Relaxed structures: Mn2FeGe3

In Mn2FeGe3, a fraction x of the Mn atoms was replaced by Cu. Every composition used one cell of 12 atoms with 4 of these sites, and the atoms and the lattice relaxed.

Mn2FeGe3 (Cmmm), spin-polarized, relaxed in r2SCAN (VASP):
{"group": "Cmmm", "cell": {"a": 5.059, "b": 8.613, "c": 4.095}, "sites": [["Fe", "2a", 0, 0, 0], ["Ge", "2b", 0, 0.5, 0], ["Ge", "4j", 0, 0.1653, 0.5], ["Mn", "4e", 0.25, 0.25, 0]]}

Mn3CuFe2Ge6 (C2/m), spin-polarized, relaxed in PBEsol (Quantum ESPRESSO):
{"group": "C2/m", "cell": {"a": 9.791, "b": 8.02, "c": 4.987, "beta": 119.5}, "sites": [["Cu", "2a", 0, 0, 0], ["Fe", "4i", 0.2493, 0, 0.0004], ["Ge", "4i", 0.2477, 0.5, 0.4914], ["Ge", "8j", 0.0849, 0.2518, 0.8278], ["Mn", "2b", 0, 0.5, 0], ["Mn", "2c", 0, 0, 0.5], ["Mn", "2d", 0, 0.5, 0.5]]}

MnCuFeGe3 (Imma), spin-polarized, relaxed in PBEsol (Quantum ESPRESSO):
{"group": "Imma", "cell": {"a": 8.035, "b": 8.563, "c": 4.927}, "sites": [["Cu", "4b", 0, 0, 0.5], ["Fe", "4e", 0, 0.25, 0.7426], ["Ge", "4e", 0, 0.25, 0.2402], ["Ge", "8g", 0.25, 0.0872, 0.75], ["Mn", "4a", 0, 0, 0]]}

MnCu3Fe2Ge6 (C2/m), spin-polarized, relaxed in PBEsol (Quantum ESPRESSO):
{"group": "C2/m", "cell": {"a": 10.081, "b": 8.012, "c": 4.874, "beta": 118.87}, "sites": [["Cu", "2b", 0, 0.5, 0], ["Cu", "2c", 0, 0, 0.5], ["Cu", "2d", 0, 0.5, 0.5], ["Fe", "4i", 0.2465, 0.5, 0.0036], ["Ge", "4i", 0.2429, 0, 0.4889], ["Ge", "8j", 0.0953, 0.2471, 0.8568], ["Mn", "2a", 0, 0, 0]]}

Cu2FeGe3 (Cmmm), spin-polarized, relaxed in r2SCAN (VASP):
{"group": "Cmmm", "cell": {"a": 4.902, "b": 9.129, "c": 4.04}, "sites": [["Cu", "4e", 0.25, 0.25, 0], ["Fe", "2a", 0, 0, 0], ["Ge", "2b", 0, 0.5, 0], ["Ge", "4j", 0, 0.1509, 0.5]]}

Cu2FeGe3 (Cmmm), spin-polarized, relaxed in PBEsol (Quantum ESPRESSO):
{"group": "Cmmm", "cell": {"a": 4.803, "b": 8.982, "c": 4.022}, "sites": [["Cu", "4e", 0.25, 0.25, 0], ["Fe", "2a", 0, 0, 0], ["Ge", "2b", 0, 0.5, 0], ["Ge", "4j", 0, 0.1517, 0.5]]}
